Relaxed structures: VReTe4

In VReTe4 at 0.5 GPa, every V atom was replaced by Ti or W. Each began in the structure of VReTe4, and the atoms and the lattice relaxed at 0.5 GPa within its symmetry.

TiReTe4 (P-6m2), at 0.5 GPa, spin-polarized, relaxed in rVV10:
{"group": "P-6m2", "cell": {"a": 3.737, "c": 13.513}, "sites": [["Re", "1c", "1/3", "2/3", 0], ["Te", "2g", 0, 0, 0.1254], ["Te", "2h", "1/3", "2/3", 0.3675], ["Ti", "1b", 0, 0, 0.5]]}
